Relaxed structures: LuVO4

In LuVO4, a fraction x of the Lu atoms was replaced by In. Every composition used one cell of 12 atoms with 2 of these sites, and the atoms and the lattice relaxed.

LuVO4 (I41/a), relaxed in PBEsol+U (SIESTA):
{"group": "I4_1/a", "origin": 2, "cell": {"a": 4.97, "c": 10.952}, "sites": [["Lu", "4b", 0, 0.25, 0.625], ["O", "16f", 0.1526, 0.4927, 0.7926], ["V", "4a", 0, 0.25, 0.125]]}

LuInV2O8 (I-4), relaxed in BEEF-vdW (VASP):
{"group": "I-4", "cell": {"a": 5.005, "c": 11.203}, "sites": [["In", "2c", 0, 0.5, 0.25], ["Lu", "2a", 0, 0, 0], ["O", "8g", 0.1538, 0.7444, 0.4196], ["O", "8g", 0.1545, 0.2422, 0.8296], ["V", "2b", 0, 0, 0.5], ["V", "2d", 0, 0.5, 0.75]]}

LuInV2O8 (I-4), relaxed in optB86b-vdW (VASP):
{"group": "I-4", "cell": {"a": 4.958, "c": 10.998}, "sites": [["In", "2c", 0, 0.5, 0.25], ["Lu", "2a", 0, 0, 0], ["O", "8g", 0.1549, 0.7439, 0.418], ["O", "8g", 0.1556, 0.2417, 0.831], ["V", "2b", 0, 0, 0.5], ["V", "2d", 0, 0.5, 0.75]]}

LuInV2O8 (I-4), relaxed in r2SCAN+D3(BJ)-ATM (our DFT code):
{"group": "I-4", "cell": {"a": 4.927, "c": 10.931}, "sites": [["In", "2c", 0, 0.5, 0.25], ["Lu", "2a", 0, 0, 0], ["O", "8g", 0.1542, 0.7442, 0.418], ["O", "8g", 0.1564, 0.2422, 0.8305], ["V", "2b", 0, 0, 0.5], ["V", "2d", 0, 0.5, 0.75]]}

LuInV2O8 (I-4), relaxed in PBEsol+U (SIESTA):
{"group": "I-4", "cell": {"a": 4.951, "c": 10.964}, "sites": [["In", "2c", 0, 0.5, 0.25], ["Lu", "2a", 0, 0, 0], ["O", "8g", 0.156, 0.2417, 0.832], ["O", "8g", 0.157, 0.7439, 0.4177], ["V", "2b", 0, 0, 0.5], ["V", "2d", 0, 0.5, 0.75]]}

InVO4 (I41/a), relaxed in optB86b-vdW (VASP):
{"group": "I4_1/a", "origin": 2, "cell": {"a": 4.928, "c": 10.979}, "sites": [["In", "4b", 0, 0.25, 0.625], ["O", "16f", 0.1608, 0.4929, 0.7937], ["V", "4a", 0, 0.25, 0.125]]}

InVO4 (I41/a), relaxed in r2SCAN+D3(BJ)-ATM (our DFT code):
{"group": "I4_1/a", "origin": 2, "cell": {"a": 4.892, "c": 10.902}, "sites": [["In", "4b", 0, 0.25, 0.625], ["O", "16f", 0.161, 0.4928, 0.7941], ["V", "4a", 0, 0.25, 0.125]]}

InVO4 (I41/a), relaxed in PBEsol+U (SIESTA):
{"group": "I4_1/a", "origin": 2, "cell": {"a": 4.933, "c": 10.954}, "sites": [["In", "4b", 0, 0.25, 0.625], ["O", "16f", 0.1613, 0.4936, 0.7929], ["V", "4a", 0, 0.25, 0.125]]}
